Magnetic moments of CaNi9Ag2 (P63/mmc)

The starting structure is that of Mg2EuCu9 (P63/mmc), with Cu replaced by Ni, Mg replaced by Ag, and Eu replaced by Ca.

VASP relaxed the atoms and the lattice in PBE, with PBE PAW potentials (Ca_pv, Ni_pv, Ag), a 520 eV cutoff, Gaussian smearing of 0.1 eV and 6×6×2 k-points along the computed cell's own vectors. The spins are collinear and spin–orbit coupling is left out, so no moment has an orbital part. An atom's moment is the part within a sphere round it, so the atoms' moments needn't add up to the cell's. In a test, such moments on V to Ni lay typically 0.2 to 0.4 μB from measured ordered moments.

Computing times, on virtual CPUs of a shared Intel Xeon server
Method | k-points | Work | Runs | Total CPU time
PBE (VASP) | 6×6×2 | 1 cell of 24 atoms, relaxed | 2 | 2 h
A total includes any relaxation, mostly from another method's geometry, and further runs for band edges, spin states, other properties or references, whose cells and meshes can differ.

The PBE formation energy is against the pure elements, each relaxed by the same method, and has no fitted corrections. In a test on known compounds, such values lay typically 0.05 eV per atom from measured enthalpies, and over 0.18 in one case of ten. It doesn't show whether the crystal is stable against other compounds.

Net spin moment of the 24-atom cell: PBE gives 7.06 μB
Formation energy: PBE gives 0.019 eV/atom
Volume: PBE gives 13.30 Å³ per atom

In PBE the state given has parallel spins, and no gap or one of under 0.1 eV. Its spins started with sizes of 1.5 μB on Ni. The crystal was relaxed from a start with parallel spins. No other order was tried, so the true one is left open. The relaxation kept the symmetry of the atoms and their starting spins. Any distortions of under 0.02 Å were then averaged out.

The crystal is hexagonal (P63/mmc). Its 24-atom cell in POSCAR format:
CaNi9Ag2
1.0
4.8568 0 0
-2.4284 4.2061 0
0 0 15.6268
Ca Ni Ag
2 18 4
Direct
0.3333 0.6667 0.75
0.6667 0.3333 0.25
0.6667 0.3333 0.75
0.3333 0.6667 0.25
0.8326 0.6651 0.8759
0.3349 0.1674 0.8759
0 0 0.25
0 0 0.75
0 0 0.5
0 0 0
0.3349 0.1674 0.6241
0.1674 0.3349 0.1241
0.1674 0.8326 0.1241
0.8326 0.1674 0.6241
0.8326 0.6651 0.6241
0.6651 0.8326 0.3759
0.1674 0.3349 0.3759
0.6651 0.8326 0.1241
0.1674 0.8326 0.3759
0.8326 0.1674 0.8759
0.3333 0.6667 0.9673
0.6667 0.3333 0.4673
0.3333 0.6667 0.5327
0.6667 0.3333 0.0327

Spin moments in μB, in the same order of atoms:
PBE: −0.05 −0.05 0.37 0.37 0.43 0.43 0.52 0.52 0.34 0.34 0.43 0.43 0.43 0.43 0.43 0.43 0.43 0.43 0.43 0.43 −0.01 −0.01 −0.01 −0.01